Relaxed structures from a DFT study of F on Te's site in Bi2Te3 (R-3m)

They can include metastable forms and reference structures, such as a clean host or a free molecule. Learned potentials proposed many of the starting structures, and made any amorphous part.

A periodic cell (Bi38FTe56, atomic moments summing to 0.5 μB), relaxed in r2SCAN+rVV10:
95
Lattice="-4.3949 10.1496 -10.4599 -15.3822 3.8061 0 -4.3949 12.687 10.4599" pbc="T T T"
F -4.436 10.117 -9.261
Bi -13.245 12.702 -8.464
Bi -6.488 8.956 -8.411
Bi -17.719 12.745 -8.383
Bi -8.82 12.688 -8.438
Te -11.025 11.428 -6.763
Te -15.482 11.464 -6.788
Te -4.415 7.57 -6.67
Te -6.632 11.433 -6.675
Te -17.563 15.233 -6.662
Te -13.194 15.217 -6.74
Te -8.795 15.229 -6.738
Te -11.059 6.313 -3.716
Te -6.595 6.318 -3.678
Te -17.588 10.153 -3.718
Te -13.191 10.165 -3.722
Te -8.811 10.15 -3.691
Te -4.417 10.155 -3.722
Te -15.383 13.968 -3.73
Te -10.979 13.993 -3.714
Te -6.614 14.01 -3.708
Te -17.591 17.779 -3.73
Te -13.182 17.783 -3.729
Te -8.799 17.899 -3.663
Bi -8.777 20.49 -2.052
Bi -8.821 5.065 -2.013
Bi -4.362 5.059 -1.993
Bi -15.372 8.884 -2.028
Bi -11.013 8.864 -2.012
Bi -6.594 8.878 -2.017
Bi -17.575 12.698 -2.033
Bi -13.168 12.706 -2.034
Bi -8.786 12.701 -2.021
Bi -19.785 16.513 -2.035
Bi -15.376 16.511 -2.038
Bi -10.979 16.542 -2.006
Bi -6.594 16.557 -1.999
Bi -17.573 20.321 -2.041
Bi -13.168 20.322 -2.032
Te -2.17 3.748 -0.002
Te -11.057 3.813 -0.012
Te -6.607 3.809 0.004
Te -13.213 7.561 -0.01
Te -8.814 7.603 0.006
Te -4.392 7.61 0.002
Te -15.384 11.408 -0.02
Te -11 11.405 -0.006
Te -6.593 11.416 0.002
Te -17.587 15.233 -0.016
Te -13.186 15.244 -0.009
Te -8.796 15.235 0.008
Te -19.788 19.044 -0.015
Te -15.366 19.051 -0.023
Te -10.961 19.078 -0.016
Te -22.019 22.904 -0.013
Te -17.587 22.852 -0.019
Te -13.134 22.86 -0.02
Bi -11.013 6.331 2.021
Bi -6.613 6.336 2.024
Bi -17.585 10.095 1.993
Bi -13.203 10.099 1.996
Bi -8.807 10.141 2.022
Bi -4.396 10.137 2.02
Bi -15.394 13.946 2.005
Bi -11.016 13.942 2.016
Bi -6.606 13.95 2.019
Bi -17.587 17.773 1.999
Bi -13.167 17.791 2.002
Bi -8.81 17.76 2.015
Bi -19.821 21.592 1.985
Bi -15.36 21.593 1.989
Bi -15.404 6.194 2.06
Te -15.386 8.756 3.668
Te -10.993 8.868 3.718
Te -6.593 8.877 3.716
Te -17.565 12.646 3.696
Te -13.203 12.647 3.7
Te -8.799 12.684 3.716
Te -19.761 16.496 3.706
Te -15.367 16.498 3.675
Te -10.992 16.478 3.711
Te -6.594 16.494 3.709
Te -17.579 20.337 3.657
Te -13.126 20.348 3.701
Te -6.61 11.423 6.649
Te -19.778 19.07 6.649
Te -15.393 11.434 6.729
Te -10.985 11.436 6.728
Te -17.56 15.226 6.659
Te -13.172 15.23 6.74
Te -8.691 15.185 6.801
Bi -6.422 13.882 8.399
Bi -15.371 13.976 8.427
Bi -10.949 13.956 8.445
Bi -17.719 17.691 8.405

A periodic cell (Bi38FTe56, charge +1), relaxed in r2SCAN+rVV10:
95
Lattice="-4.3949 10.1496 -10.4599 -15.3822 3.8061 0 -4.3949 12.687 10.4599" pbc="T T T"
F -4.449 10.121 -9.376
Bi -6.479 8.955 -8.405
Bi -17.717 12.745 -8.407
Bi -13.23 12.711 -8.442
Bi -8.808 12.685 -8.405
Te -15.504 11.477 -6.776
Te -4.412 7.59 -6.651
Te -11.03 11.443 -6.709
Te -17.586 15.226 -6.66
Te -13.2 15.231 -6.703
Te -8.798 15.245 -6.702
Te -6.627 11.435 -6.646
Te -11.02 6.324 -3.751
Te -8.814 10.145 -3.752
Te -4.411 10.15 -3.764
Te -13.194 10.168 -3.765
Te -15.383 13.966 -3.766
Te -17.586 17.763 -3.766
Te -13.185 17.767 -3.755
Te -6.601 6.322 -3.743
Te -17.582 10.158 -3.75
Te -10.98 13.992 -3.749
Te -6.605 13.982 -3.749
Te -8.791 17.837 -3.724
Bi -13.185 12.705 -2.052
Bi -17.577 20.3 -2.056
Bi -8.782 20.294 -2.111
Bi -8.778 5.044 -2.005
Bi -4.374 5.111 -1.998
Bi -15.378 8.892 -2.043
Bi -11.011 8.914 -2.005
Bi -6.602 8.883 -2.045
Bi -17.574 12.705 -2.046
Bi -8.789 12.698 -2.044
Bi -19.783 16.496 -2.047
Bi -15.39 16.507 -2.048
Bi -11.02 16.509 -1.99
Bi -6.563 16.505 -1.996
Bi -13.182 20.308 -2.047
Te -11.037 3.806 -0.02
Te -6.604 3.81 0.003
Te -2.194 3.78 -0.008
Te -13.208 7.568 -0.015
Te -8.813 7.605 -0.001
Te -4.398 7.612 -0.008
Te -15.384 11.426 -0.011
Te -11.001 11.408 -0.011
Te -6.595 11.41 -0.001
Te -17.586 15.239 -0.002
Te -13.183 15.244 -0.005
Te -8.797 15.225 0.01
Te -19.784 19.038 -0.009
Te -15.371 19.046 -0.002
Te -10.967 19.08 -0.004
Te -17.58 22.845 -0.017
Te -21.996 22.866 -0.015
Te -13.147 22.854 -0.002
Bi -15.402 6.197 2.045
Bi -11 6.342 2.033
Bi -6.608 6.352 2.048
Bi -17.587 10.115 2.008
Bi -13.195 10.111 2.01
Bi -8.801 10.142 2.036
Bi -4.397 10.161 2.047
Bi -15.398 13.946 2.04
Bi -6.605 13.947 2.037
Bi -17.569 17.773 2.044
Bi -13.174 17.788 2.019
Bi -8.803 17.757 2.027
Bi -19.816 21.575 2.018
Bi -15.373 21.597 2.023
Bi -11.007 13.954 2.054
Te -15.392 8.75 3.677
Te -17.571 12.664 3.741
Te -13.208 12.655 3.744
Te -15.367 16.513 3.745
Te -6.599 16.498 3.744
Te -17.582 20.336 3.736
Te -13.107 20.363 3.696
Te -11 8.876 3.751
Te -6.601 8.892 3.757
Te -8.801 12.683 3.752
Te -19.77 16.501 3.759
Te -10.986 16.488 3.761
Te -17.556 15.215 6.639
Te -19.773 19.063 6.645
Te -15.383 11.402 6.697
Te -10.986 11.419 6.697
Te -6.603 11.419 6.651
Te -13.157 15.212 6.706
Te -8.734 15.202 6.725
Bi -6.606 13.979 8.341
Bi -17.542 17.784 8.324
Bi -15.377 13.958 8.4
Bi -10.991 13.924 8.46

A periodic cell (Bi38FTe56, charge -1), relaxed in r2SCAN+rVV10:
95
Lattice="-4.3949 10.1496 -10.4599 -15.3822 3.8061 0 -4.3949 12.687 10.4599" pbc="T T T"
Bi -18.02 12.979 -8.53
Bi -19.743 15.999 -8.506
Bi -13.286 12.656 -8.381
Bi -8.79 12.675 -8.432
Bi -6.483 8.948 -8.349
Te -15.448 11.439 -6.737
Te -10.984 11.42 -6.721
Te -13.192 15.216 -6.703
Te -8.774 15.211 -6.707
Te -4.404 7.613 -6.647
Te -6.595 11.414 -6.634
Te -17.562 15.224 -6.622
Te -13.169 10.144 -3.768
Te -4.409 10.141 -3.755
Te -15.374 13.943 -3.768
Te -10.969 13.986 -3.752
Te -17.588 17.768 -3.776
Te -13.183 17.765 -3.769
Te -11.045 6.296 -3.717
Te -6.59 6.292 -3.708
Te -17.57 10.133 -3.747
Te -8.808 10.123 -3.731
Te -6.604 14.007 -3.743
Te -8.789 17.874 -3.724
Bi -15.39 16.492 -2.064
Bi -17.584 20.315 -2.056
Bi -13.178 20.311 -2.057
Bi -8.776 20.449 -2.104
Bi -8.827 5.039 -2
Bi -4.355 5.026 -1.976
Bi -15.371 8.883 -2.039
Bi -11.029 8.858 -2.006
Bi -6.57 8.85 -2.031
Bi -17.581 12.68 -2.049
Bi -13.157 12.685 -2.049
Bi -8.791 12.672 -2.04
Bi -19.799 16.533 -2.04
Bi -10.98 16.544 -2.027
Bi -6.6 16.576 -2.007
Te -2.131 3.73 -0.003
Te -11.062 3.796 0.01
Te -6.572 3.789 0.007
Te -13.216 7.545 0.011
Te -8.799 7.595 0.022
Te -4.388 7.603 -0.008
Te -15.374 11.409 -0.022
Te -10.983 11.416 -0.009
Te -6.595 11.417 -0.002
Te -17.582 15.228 -0.021
Te -13.181 15.233 -0.025
Te -8.786 15.248 -0.004
Te -19.782 19.037 -0.031
Te -15.372 19.042 -0.034
Te -10.964 19.094 -0.013
Te -17.58 22.846 -0.027
Te -13.117 22.834 -0.011
Te -22.004 22.931 -0.01
Bi -10.989 6.329 2.011
Bi -6.585 6.319 2.036
Bi -17.514 10.067 2.047
Bi -8.808 10.146 2.035
Bi -4.387 10.13 2.024
Bi -15.39 13.957 2.022
Bi -11.014 13.952 2.028
Bi -6.593 13.966 2.017
Bi -17.583 17.783 2.012
Bi -13.162 17.786 1.999
Bi -8.788 17.78 1.999
Bi -15.358 21.586 2.011
Bi -13.253 10.074 2.061
Bi -19.804 21.664 2.051
Te -15.387 8.805 3.712
Te -6.589 8.871 3.74
Te -17.571 12.669 3.725
Te -13.197 12.684 3.734
Te -8.798 12.7 3.736
Te -19.768 16.501 3.731
Te -15.368 16.514 3.715
Te -10.98 16.508 3.732
Te -6.602 16.518 3.731
Te -17.57 20.323 3.71
Te -13.163 20.317 3.706
Te -11 8.867 3.752
Te -6.614 11.409 6.607
Te -17.536 15.216 6.618
Te -19.757 19.068 6.615
Te -15.382 11.43 6.685
Te -10.981 11.426 6.689
Te -13.145 15.217 6.715
Te -8.7 15.182 6.738
Bi -6.465 13.902 8.349
Bi -10.933 13.943 8.444
Bi -15.363 13.952 8.409
Bi -17.663 17.708 8.364
F -19.782 16.497 9.202

A periodic cell (Bi38FTe56, atomic moments summing to 0.5 μB), relaxed in r2SCAN+rVV10:
95
Lattice="-4.3949 10.1496 -10.4599 -15.3822 3.8061 0 -4.3949 12.687 10.4599" pbc="T T T"
F -4.437 10.12 -9.265
Bi -6.483 8.958 -8.387
Bi -17.718 12.748 -8.386
Bi -13.24 12.708 -8.449
Bi -8.813 12.696 -8.42
Te -15.488 11.47 -6.76
Te -11.028 11.44 -6.722
Te -13.198 15.228 -6.706
Te -8.797 15.243 -6.702
Te -4.415 7.584 -6.634
Te -6.635 11.441 -6.639
Te -17.574 15.235 -6.642
Te -17.581 10.143 -3.75
Te -13.195 10.155 -3.766
Te -4.411 10.151 -3.76
Te -15.379 13.959 -3.764
Te -17.587 17.773 -3.763
Te -13.18 17.775 -3.76
Te -11.061 6.301 -3.705
Te -6.606 6.315 -3.735
Te -8.815 10.138 -3.746
Te -10.978 13.988 -3.75
Te -6.61 13.991 -3.744
Te -8.79 17.877 -3.691
Bi -13.174 12.7 -2.051
Bi -15.383 16.504 -2.052
Bi -17.58 20.314 -2.053
Bi -8.781 20.487 -2.065
Bi -8.825 5.056 -2.025
Bi -4.376 5.058 -2.016
Bi -15.379 8.882 -2.039
Bi -11.023 8.863 -2.024
Bi -6.605 8.871 -2.044
Bi -17.581 12.693 -2.048
Bi -8.794 12.692 -2.044
Bi -19.79 16.508 -2.048
Bi -10.984 16.543 -2.014
Bi -6.599 16.544 -2.011
Bi -13.176 20.317 -2.045
Te -11.058 3.809 -0.014
Te -6.602 3.807 0.007
Te -2.181 3.758 -0.009
Te -13.214 7.555 -0.013
Te -8.812 7.606 0.003
Te -4.396 7.612 -0.003
Te -15.384 11.412 -0.019
Te -10.999 11.411 -0.003
Te -6.594 11.415 -0.001
Te -17.583 15.234 -0.012
Te -13.186 15.24 -0.009
Te -8.798 15.233 0.009
Te -19.783 19.043 -0.01
Te -15.366 19.049 -0.019
Te -10.962 19.091 -0.01
Te -22.011 22.892 -0.01
Te -17.592 22.853 -0.019
Te -13.127 22.856 -0.011
Bi -11.003 6.338 2.034
Bi -6.603 6.344 2.04
Bi -17.582 10.106 2.003
Bi -13.198 10.103 2.004
Bi -8.798 10.148 2.036
Bi -4.39 10.142 2.032
Bi -11.009 13.949 2.035
Bi -15.387 13.957 2.028
Bi -6.6 13.954 2.032
Bi -17.577 17.78 2.025
Bi -13.156 17.791 2.016
Bi -8.805 17.764 2.029
Bi -19.81 21.593 2.005
Bi -15.355 21.6 2.007
Bi -15.402 6.199 2.062
Te -15.391 8.765 3.69
Te -10.998 8.879 3.748
Te -17.57 12.658 3.731
Te -13.205 12.654 3.734
Te -8.801 12.692 3.749
Te -19.766 16.502 3.742
Te -15.365 16.514 3.731
Te -6.601 16.503 3.738
Te -17.576 20.34 3.716
Te -13.122 20.356 3.703
Te -6.595 8.886 3.752
Te -10.987 16.488 3.76
Te -6.599 11.422 6.622
Te -17.56 15.219 6.619
Te -19.769 19.059 6.617
Te -15.389 11.418 6.698
Te -10.982 11.427 6.694
Te -13.166 15.216 6.703
Te -8.7 15.182 6.762
Bi -10.949 13.948 8.436
Bi -6.426 13.88 8.39
Bi -15.377 13.966 8.408
Bi -17.724 17.682 8.381

A periodic cell (Bi20FTe29, charge +1), relaxed in r2SCAN+rVV10:
50
Lattice="-10.9873 3.8061 0 -2.1975 6.3435 -10.4599 -2.1975 -8.8809 -10.4599" pbc="T T T"
Bi -13.27 0.104 -18.956
Bi -8.78 -0.04 -18.881
Te -11.135 -1.245 -17.241
Te -6.612 -1.343 -17.137
Te -13.184 2.488 -17.08
Te -8.784 2.46 -17.114
Te -4.407 -2.527 -14.264
Te -6.588 1.24 -14.268
Te -10.962 1.273 -14.265
Te -13.185 5.082 -14.301
Te -8.785 5.099 -14.267
Te -13.135 -2.528 -14.241
Te -8.954 -2.641 -14.07
Bi -13.227 7.531 -12.655
Bi -6.594 -3.822 -12.473
Bi -13.196 -0.001 -12.523
Bi -8.8 -0.003 -12.497
Bi -4.419 -0.028 -12.493
Bi -10.971 3.776 -12.509
Bi -6.596 3.791 -12.548
Bi -11.084 -3.846 -12.241
Te -4.366 -5.146 -10.477
Te -6.588 -1.309 -10.46
Te -2.197 -1.29 -10.458
Te -8.792 2.529 -10.491
Te -4.395 2.51 -10.49
Te -11.044 6.349 -10.506
Te -6.577 6.308 -10.482
Te -8.773 -5.088 -10.433
Te -10.98 -1.247 -10.429
F -12.442 -4.647 -10.072
Bi -2.121 -6.452 -8.479
Bi -6.575 1.215 -8.462
Bi -8.851 5.099 -8.505
Bi -4.382 -2.613 -8.429
Bi -8.767 -2.549 -8.351
Bi -2.22 1.245 -8.406
Bi -10.985 1.269 -8.383
Bi -4.437 5.023 -8.343
Te -2.2 -3.969 -6.72
Te -4.426 -0.078 -6.686
Te -11 3.776 -6.662
Te -6.613 3.793 -6.744
Te -2.215 3.752 -6.653
Te -8.779 -0.009 -6.649
Te -2.21 -1.285 -3.914
Te -4.345 2.518 -3.792
Te -8.785 2.585 -3.732
Bi -2.215 1.254 -2.171
Bi -6.629 1.231 -2.025

A periodic cell (Bi20FTe29, charge +1), relaxed in r2SCAN+rVV10:
50
Lattice="-10.9873 3.8061 0 -2.1975 6.3435 -10.4599 -2.1975 -8.8809 -10.4599" pbc="T T T"
Bi -8.767 -0.043 -18.885
Bi -13.216 0.008 -18.83
Te -11.092 -1.286 -17.188
Te -6.597 -1.346 -17.161
Te -13.204 2.486 -17.086
Te -8.787 2.454 -17.109
Te -4.419 -2.53 -14.261
Te -6.582 1.244 -14.269
Te -10.968 1.285 -14.263
Te -13.184 5.083 -14.289
Te -8.783 5.095 -14.255
Te -13.144 -2.525 -14.232
Te -8.952 -2.638 -14.072
Bi -13.224 7.532 -12.647
Bi -6.605 -3.83 -12.454
Bi -13.2 0.009 -12.527
Bi -8.793 -0.007 -12.511
Bi -4.423 -0.033 -12.488
Bi -10.974 3.78 -12.495
Bi -6.593 3.787 -12.535
Bi -11.1 -3.815 -12.236
Te -4.375 -5.14 -10.474
Te -6.595 -1.315 -10.458
Te -8.784 2.526 -10.48
Te -4.39 2.497 -10.48
Te -11.041 6.337 -10.481
Te -6.57 6.299 -10.464
Te -8.801 -5.097 -10.416
Te -2.198 -1.294 -10.446
Te -10.969 -1.228 -10.435
F -12.659 -4.428 -10.182
Bi -2.118 -6.495 -8.56
Bi -6.578 1.193 -8.455
Bi -8.842 5.05 -8.509
Bi -4.37 -2.622 -8.405
Bi -2.223 1.222 -8.39
Bi -8.772 -2.564 -8.349
Bi -10.998 1.251 -8.349
Bi -4.431 5.006 -8.345
Te -2.197 -3.976 -6.715
Te -4.43 -0.089 -6.666
Te -6.603 3.773 -6.736
Te -8.781 -0.021 -6.634
Te -2.225 3.725 -6.61
Te -10.996 3.767 -6.646
Te -2.204 -1.281 -3.9
Te -4.349 2.509 -3.769
Te -8.782 2.59 -3.718
Bi -2.21 1.247 -2.148
Bi -6.635 1.229 -2.012

A periodic cell (Bi20FTe29, atomic moments summing to 0.5 μB), relaxed in r2SCAN+rVV10:
50
Lattice="-10.9873 3.8061 0 -2.1975 6.3435 -10.4599 -2.1975 -8.8809 -10.4599" pbc="T T T"
Bi -8.806 -0.016 -18.881
Bi -13.354 0.089 -18.799
Te -11.054 -1.281 -17.181
Te -6.627 -1.286 -17.069
Te -8.79 2.479 -17.103
Te -13.186 2.503 -16.98
Te -13.139 -2.462 -14.327
Te -4.401 -2.495 -14.19
Te -10.956 1.323 -14.222
Te -6.598 1.264 -14.215
Te -8.759 5.119 -14.232
Te -13.175 5.182 -14.203
Te -8.823 -2.578 -14.098
Bi -13.164 7.739 -12.559
Bi -11.092 -3.888 -12.539
Bi -13.172 0.015 -12.489
Bi -8.822 -0.025 -12.453
Bi -4.39 0.039 -12.462
Bi -6.577 3.801 -12.516
Bi -10.978 3.856 -12.474
Bi -6.579 -3.829 -12.396
Te -8.77 2.545 -10.459
Te -4.344 2.583 -10.452
Te -6.509 6.332 -10.455
Te -8.85 -5.09 -10.413
Te -4.333 -5.136 -10.424
Te -11.011 -1.324 -10.416
Te -6.593 -1.299 -10.417
Te -13.174 2.533 -10.437
Te -11.01 6.394 -10.437
Bi -8.792 5.091 -8.472
Bi -8.787 -2.559 -8.358
Bi -4.376 -2.599 -8.395
Bi -10.973 1.214 -8.413
Bi -2.184 1.249 -8.385
Bi -6.547 1.265 -8.434
Bi -2.163 -6.521 -8.334
Bi -4.26 5.125 -8.335
Te -6.546 3.812 -6.785
Te -2.191 -3.92 -6.669
Te -8.765 -0.023 -6.665
Te -4.405 -0.049 -6.663
Te -10.969 3.754 -6.674
Te -2.21 3.734 -6.551
Te -2.175 -1.272 -3.892
Te -8.691 2.538 -3.829
Te -4.276 2.523 -3.69
Bi -2.055 1.199 -2.11
Bi -6.542 1.26 -1.988
F -10.934 3.824 -1.241

A periodic cell (Bi20FTe29, charge +1), relaxed in HSE06:
50
Lattice="-10.9873 3.8061 0 -2.1975 6.3435 -10.4599 -2.1975 -8.8809 -10.4599" pbc="T T T"
F -4.455 -2.531 -19.723
Bi -8.835 0.01 -18.93
Bi -13.323 0.055 -18.821
Te -11.116 -1.248 -17.249
Te -6.689 -1.272 -17.113
Te -13.212 2.526 -17.057
Te -13.17 -2.455 -14.329
Te -13.198 5.13 -14.272
Te -8.797 -2.519 -14.161
Te -4.411 -2.474 -14.222
Te -10.974 1.328 -14.234
Te -6.624 1.276 -14.218
Te -8.79 5.128 -14.24
Bi -13.212 7.544 -12.657
Bi -10.949 -3.741 -12.622
Bi -13.191 0.028 -12.529
Bi -4.432 0.028 -12.479
Bi -8.83 0.051 -12.465
Bi -10.977 3.832 -12.497
Bi -6.595 3.833 -12.55
Bi -6.565 -3.781 -12.415
Te -8.848 -5.05 -10.468
Te -4.382 -5.107 -10.485
Te -11.04 -1.306 -10.463
Te -6.612 -1.284 -10.471
Te -2.207 -1.265 -10.473
Te -8.797 2.562 -10.501
Te -4.375 2.574 -10.497
Te -11.035 6.39 -10.495
Te -6.555 6.355 -10.501
Bi -8.809 5.104 -8.497
Bi -4.401 -2.592 -8.442
Bi -8.813 -2.542 -8.391
Bi -10.988 1.24 -8.431
Bi -2.217 1.24 -8.427
Bi -6.551 1.284 -8.443
Bi -4.28 5.162 -8.389
Bi -2.213 -6.454 -8.341
Te -6.548 3.844 -6.849
Te -2.212 -3.912 -6.73
Te -6.622 -3.849 -6.712
Te -4.424 -0.055 -6.714
Te -8.777 0.006 -6.72
Te -10.988 3.763 -6.735
Te -2.234 3.735 -6.627
Te -2.195 -1.24 -3.886
Te -8.761 2.563 -3.8
Te -4.348 2.564 -3.764
Bi -2.241 1.299 -2.213
Bi -6.614 1.272 -2.028

A periodic cell (Bi20FTe29, net moment 1 μB), relaxed in HSE06:
50
Lattice="-10.9873 3.8061 0 -2.1975 6.3435 -10.4599 -2.1975 -8.8809 -10.4599" pbc="T T T"
F -4.447 -2.55 -19.661
Bi -8.841 0.007 -18.937
Bi -13.321 0.063 -18.804
Te -11.106 -1.255 -17.254
Te -6.688 -1.266 -17.117
Te -13.207 2.54 -17.054
Te -13.173 -2.464 -14.345
Te -4.409 -2.489 -14.218
Te -10.982 1.32 -14.231
Te -6.62 1.29 -14.228
Te -8.792 5.135 -14.246
Te -13.194 5.179 -14.226
Te -8.83 -2.542 -14.1
Bi -11.109 -3.845 -12.596
Bi -6.597 3.827 -12.557
Bi -13.222 7.77 -12.6
Bi -13.198 0.023 -12.529
Bi -8.838 0.008 -12.481
Bi -4.411 0.055 -12.504
Bi -11.009 3.869 -12.518
Bi -6.587 -3.821 -12.441
Te -8.871 -5.064 -10.464
Te -4.372 -5.122 -10.483
Te -11.035 -1.312 -10.469
Te -6.612 -1.278 -10.461
Te -2.21 -1.265 -10.484
Te -8.788 2.569 -10.502
Te -4.371 2.587 -10.505
Te -11.05 6.401 -10.497
Te -6.535 6.358 -10.507
Bi -4.402 -2.588 -8.452
Bi -10.991 1.228 -8.462
Bi -6.557 1.291 -8.474
Bi -8.805 5.097 -8.529
Bi -2.216 -6.459 -8.354
Bi -8.805 -2.534 -8.41
Bi -2.207 1.25 -8.437
Bi -4.29 5.153 -8.376
Te -6.561 3.846 -6.859
Te -10.982 3.763 -6.756
Te -2.206 -3.908 -6.74
Te -6.621 -3.849 -6.72
Te -4.423 -0.053 -6.727
Te -8.782 0.005 -6.735
Te -2.241 3.725 -6.614
Te -2.197 -1.235 -3.916
Te -8.761 2.554 -3.822
Te -4.334 2.552 -3.708
Bi -2.044 1.191 -2.135
Bi -6.578 1.287 -2.031

A periodic cell (Bi20FTe29, charge -1), relaxed in HSE06:
50
Lattice="-10.9873 3.8061 0 -2.1975 6.3435 -10.4599 -2.1975 -8.8809 -10.4599" pbc="T T T"
Bi -8.855 -0.051 -18.853
Bi -13.642 0.321 -18.93
Te -10.99 -1.322 -17.17
Te -6.604 -1.305 -17.123
Te -8.793 2.467 -17.117
Te -13.185 2.501 -16.987
Te -13.135 -2.439 -14.32
Te -10.974 1.329 -14.171
Te -6.613 1.269 -14.186
Te -8.791 5.125 -14.206
Te -13.21 5.168 -14.199
Te -8.796 -2.586 -14.067
Te -4.422 -2.509 -14.14
Bi -11.061 -3.854 -12.582
Bi -13.196 7.747 -12.605
Bi -13.195 0 -12.467
Bi -4.413 0.035 -12.459
Bi -6.619 3.799 -12.504
Bi -8.833 -0.012 -12.415
Bi -11.007 3.873 -12.45
Bi -6.594 -3.848 -12.342
Te -8.796 2.549 -10.493
Te -4.378 2.587 -10.474
Te -11.047 6.433 -10.459
Te -6.538 6.36 -10.483
Te -4.317 -5.154 -10.415
Te -8.882 -5.087 -10.406
Te -11.024 -1.334 -10.407
Te -6.612 -1.302 -10.421
Te -2.203 -1.266 -10.428
Bi -6.584 1.263 -8.453
Bi -2.12 -6.823 -8.433
Bi -8.783 -2.56 -8.37
Bi -4.336 -2.642 -8.353
Bi -11.043 1.201 -8.364
Bi -2.206 1.263 -8.418
Bi -8.828 5.174 -8.438
Bi -4.344 5.1 -8.319
Te -6.615 3.786 -6.834
Te -2.199 -3.864 -6.668
Te -8.787 -0.033 -6.688
Te -4.424 -0.018 -6.709
Te -11.006 3.809 -6.709
Te -2.248 3.785 -6.624
Te -2.215 -1.253 -3.888
Te -8.72 2.543 -3.831
Te -4.299 2.537 -3.666
Bi -2.08 1.203 -2.136
Bi -6.571 1.265 -1.998
F -10.982 3.797 -1.321

A periodic cell (Bi20FTe29, charge +1), relaxed in DD-RSH-CAM:
50
Lattice="-10.9873 3.8061 0 -2.1975 6.3435 -10.4599 -2.1975 -8.8809 -10.4599" pbc="T T T"
F -4.458 -2.533 -19.699
Bi -8.835 0.011 -18.921
Bi -13.327 0.058 -18.814
Te -11.123 -1.247 -17.229
Te -6.688 -1.276 -17.09
Te -13.217 2.523 -17.028
Te -13.168 -2.451 -14.361
Te -10.97 1.33 -14.26
Te -13.196 5.132 -14.298
Te -8.791 -2.514 -14.183
Te -4.411 -2.472 -14.25
Te -6.622 1.278 -14.244
Bi -13.211 7.553 -12.664
Bi -10.952 -3.744 -12.633
Bi -6.593 3.833 -12.56
Bi -13.19 0.026 -12.54
Bi -8.828 0.049 -12.473
Bi -4.43 0.027 -12.489
Bi -10.977 3.833 -12.508
Bi -6.565 -3.783 -12.424
Te -4.378 -5.11 -10.485
Te -8.851 -5.05 -10.468
Te -11.041 -1.309 -10.464
Te -6.613 -1.284 -10.47
Te -2.207 -1.266 -10.472
Te -8.795 2.562 -10.5
Te -4.374 2.576 -10.497
Te -11.038 6.392 -10.496
Te -6.551 6.355 -10.501
Bi -8.812 5.106 -8.49
Bi -4.404 -2.592 -8.433
Bi -8.815 -2.542 -8.38
Bi -10.989 1.24 -8.422
Bi -2.217 1.242 -8.416
Bi -6.553 1.282 -8.436
Bi -4.28 5.161 -8.379
Bi -2.213 -6.457 -8.335
Te -6.548 3.843 -6.829
Te -6.624 -3.854 -6.682
Te -2.214 -3.918 -6.706
Te -4.425 -0.059 -6.687
Te -8.777 0.004 -6.692
Te -10.989 3.76 -6.706
Te -2.235 3.735 -6.6
Te -2.193 -1.238 -3.918
Te -6.59 -1.211 -3.808
Te -8.759 2.566 -3.828
Te -4.348 2.567 -3.788
Bi -2.234 1.295 -2.223
Bi -6.612 1.273 -2.038

A periodic cell (Bi20FTe29, net moment 1 μB), relaxed in DD-RSH-CAM:
50
Lattice="-10.9873 3.8061 0 -2.1975 6.3435 -10.4599 -2.1975 -8.8809 -10.4599" pbc="T T T"
F -4.451 -2.553 -19.639
Bi -8.84 0.007 -18.927
Bi -13.326 0.067 -18.796
Te -11.112 -1.254 -17.233
Te -6.689 -1.27 -17.092
Te -13.213 2.539 -17.023
Te -13.172 -2.46 -14.375
Te -10.979 1.323 -14.258
Te -6.618 1.294 -14.257
Te -13.192 5.183 -14.257
Te -4.408 -2.485 -14.247
Te -8.826 -2.539 -14.124
Bi -11.113 -3.849 -12.603
Bi -6.595 3.827 -12.569
Bi -13.22 7.773 -12.607
Bi -6.586 -3.822 -12.45
Bi -13.196 0.021 -12.54
Bi -8.836 0.007 -12.491
Bi -4.41 0.055 -12.514
Bi -11.007 3.869 -12.53
Te -8.875 -5.064 -10.464
Te -4.37 -5.124 -10.483
Te -11.036 -1.315 -10.47
Te -6.612 -1.279 -10.461
Te -2.209 -1.264 -10.483
Te -8.788 2.569 -10.502
Te -4.369 2.59 -10.506
Te -11.052 6.404 -10.497
Te -6.53 6.358 -10.507
Bi -10.992 1.228 -8.453
Bi -6.559 1.29 -8.466
Bi -8.807 5.098 -8.522
Bi -4.405 -2.588 -8.441
Bi -8.807 -2.534 -8.399
Bi -2.208 1.252 -8.425
Bi -4.291 5.153 -8.366
Bi -2.218 -6.463 -8.348
Te -6.56 3.845 -6.839
Te -6.624 -3.853 -6.69
Te -2.207 -3.915 -6.716
Te -4.424 -0.057 -6.699
Te -8.783 0.003 -6.707
Te -10.982 3.76 -6.728
Te -2.243 3.725 -6.586
Te -2.195 -1.231 -3.944
Te -6.591 -1.205 -3.816
Te -8.758 2.554 -3.848
Te -4.329 2.554 -3.737
Bi -2.04 1.191 -2.142
Bi -6.576 1.286 -2.042
